Sr4Mn2Fe7O17 (P1)

The starting structure is that of Ca4Fe9O17 (C2), with the Fe on one of its sites replaced by Mn, and Ca replaced by Sr.

Method
VASP relaxed the atoms and the lattice in PBE+U, with PBE PAW potentials (O, Mn_pv, Fe_pv, Sr_sv), a 520 eV cutoff, Gaussian smearing of 0.05 eV, U = 3.9 eV on Mn d, U = 5.3 eV on Fe d and 4×4×2 k-points along the computed cell's own vectors. r2SCAN was run once at that geometry, with no U, from the same starting spins. The spins are collinear and spin–orbit coupling is left out, so no moment has an orbital part. An atom's moment is the part within a sphere round it, so the atoms' moments needn't add up to the cell's. In a test, such moments on V to Ni lay typically 0.2 to 0.4 μB from measured ordered moments. In a test, a search of spin orders like the one below ended with antiparallel spins for three in four known antiferromagnets, and with parallel ones for seven in eight ferromagnets.

Computing times, on virtual CPUs of a shared Intel Xeon server
Method | k-points | Work | Runs | Total CPU time
PBE+U (VASP) | 4×4×2 | 1 cell of 30 atoms, relaxed | 21 | 25 h
r2SCAN (VASP) | 4×4×2 | 1 cell of 30 atoms, fixed geometry | 1 | 3.9 h
A total includes any relaxation, mostly from another method's geometry, and further runs for band edges, spin states, other properties or references, whose cells and meshes can differ.

The PBE+U formation energy is against the pure elements, each relaxed by the same method but with no U on Mn or Fe. It includes the fitted corrections of Wang et al. (2021) that the Materials Project uses: −0.687 eV for each O, −1.668 eV for each Mn and −2.256 eV for each Fe. In a test on known compounds, such values lay typically 0.05 eV per atom from measured enthalpies, and over 0.18 in one case of ten. It doesn't show whether the crystal is stable against other compounds.

Structure
The crystal is triclinic (P1). Its 30-atom cell in JSON:
{"lattice_angstrom": [[5.3401, -3.0723, 0.015], [5.3656, 3.1164, 0.013], [-1.7329, -0.0111, 11.8202]], "species": ["O", "O", "O", "O", "O", "O", "O", "O", "O", "O", "O", "O", "O", "O", "O", "O", "O", "Mn", "Mn", "Fe", "Fe", "Fe", "Fe", "Fe", "Fe", "Fe", "Sr", "Sr", "Sr", "Sr"], "fractional": [[0.8282, 0.8305, 0.9826], [0.1773, 0.1611, 0.0247], [0.8349, 0.1532, 0.84], [0.8495, 0.1547, 0.1678], [0.1494, 0.4311, 0.8385], [0.5881, 0.8502, 0.168], [0.435, 0.8339, 0.8366], [0.1422, 0.5731, 0.1678], [0.4949, 0.5096, 0.0103], [0.5997, 0.0949, 0.5879], [0.9046, 0.4034, 0.4077], [0.0952, 0.6047, 0.588], [0.3972, 0.9034, 0.4078], [0.9029, 0.9037, 0.4003], [0.0959, 0.0983, 0.5915], [0.4043, 0.3985, 0.4092], [0.6011, 0.5971, 0.5866], [0.1267, 0.1302, 0.7701], [0.8709, 0.8692, 0.2225], [0.4995, 0.8366, 0.9977], [0.1616, 0.4992, 0.9985], [0.8367, 0.1624, 0.0], [0.7493, 0.7508, 0.4904], [0.2497, 0.2526, 0.5077], [0.2506, 0.7508, 0.4984], [0.7513, 0.2496, 0.4976], [0.46, 0.4599, 0.749], [0.5377, 0.5407, 0.2486], [0.2079, 0.2041, 0.2452], [0.7947, 0.7956, 0.7589]]}

Spin moments in μB, in the same order of atoms:
PBE+U: 0.07 0.07 0.11 0.07 0.11 0.00 −0.14 0.09 0.09 0.27 0.26 0.27 0.26 0.21 0.24 0.27 0.28 −4.46 −3.78 −4.22 4.23 4.23 4.29 4.28 4.29 4.29 0.00 0.00 0.00 0.00
r2SCAN: 0.09 0.08 0.12 0.06 0.12 −0.05 −0.18 0.06 0.10 0.34 0.33 0.34 0.33 0.25 0.29 0.34 0.35 −4.26 −3.56 −3.97 3.99 3.99 4.12 4.12 4.12 4.12 0.00 0.00 0.00 0.00

Results
Property | Method and value
Net spin moment of the 30-atom cell | PBE+U gives 16.00 μB, r2SCAN gives 15.99 μB
Formation energy | PBE+U gives −2.121 eV/atom
Volume | PBE+U gives 13.06 Å³ per atom

In PBE+U the state given has antiparallel spins that don't cancel, and a gap at the computed k-points. Its spins started with sizes of 5 μB on Mn and 5 μB on Fe. The crystal was first relaxed from a start with parallel spins, and two other patterns of signs were then tried at that geometry. The lower lay 82 meV per atom of Fe or Mn below the first state, so it was relaxed in its turn and is the one given. The first had parallel spins, with a net moment of 44.00 μB for this cell. An order that wasn't tried may lie lower. The relaxation kept the symmetry of the atoms and their starting spins. Any distortions of under 0.02 Å were then averaged out. The crystal started in the space group C2 and ended in P1. That change may belong to this one state at 0 K, and need not be seen in a sample.